Relaxed structures: Ni2STe

Biaxial strain was applied to Ni2STe in the (0001) plane. Positive strain is tensile. Indices refer to the conventional cell of the ordered crystal (R3m). The atoms and the rest of the lattice relaxed, so that the only stress is the imposed one.

Ni2STe (R3m), relaxed in PBE+D3(BJ) (VASP):
{"group": "R3m", "cell": {"a": 3.576, "c": 17.962}, "sites": [["Ni", "3a", 0, 0, 0.3612], ["Ni", "3a", 0, 0, 0.6197], ["S", "3a", 0, 0, 0.9156], ["Te", "3a", 0, 0, 0.1034]]}

Ni2STe (R3m), -1.2% biaxial strain in the (0001) plane, relaxed in PBE+D3(BJ) (VASP):
{"group": "R3m", "cell": {"a": 3.533, "c": 18.257}, "sites": [["Ni", "3a", 0, 0, 0.3799], ["Ni", "3a", 0, 0, 0.6386], ["S", "3a", 0, 0, 0.0853], ["Te", "3a", 0, 0, 0.8962]]}

Ni2STe (R3m), -2.4% biaxial strain in the (0001) plane, relaxed in PBE+D3(BJ) (VASP):
{"group": "R3m", "cell": {"a": 3.49, "c": 18.577}, "sites": [["Ni", "3a", 0, 0, 0.3796], ["Ni", "3a", 0, 0, 0.6383], ["S", "3a", 0, 0, 0.0864], ["Te", "3a", 0, 0, 0.8958]]}

Ni2STe (R3m), -3.6% biaxial strain in the (0001) plane, relaxed in PBE+D3(BJ) (VASP):
{"group": "R3m", "cell": {"a": 3.447, "c": 18.918}, "sites": [["Ni", "3a", 0, 0, 0.362], ["Ni", "3a", 0, 0, 0.6207], ["S", "3a", 0, 0, 0.9125], ["Te", "3a", 0, 0, 0.1048]]}

Ni2STe (R3m), -3.6% biaxial strain in the (0001) plane, other dimensions held, relaxed in PBE+D3(BJ) (VASP):
{"group": "R3m", "cell": {"a": 3.447, "c": 17.955}, "sites": [["Ni", "3a", 0, 0, 0.3625], ["Ni", "3a", 0, 0, 0.6202], ["S", "3a", 0, 0, 0.9102], ["Te", "3a", 0, 0, 0.1071]]}
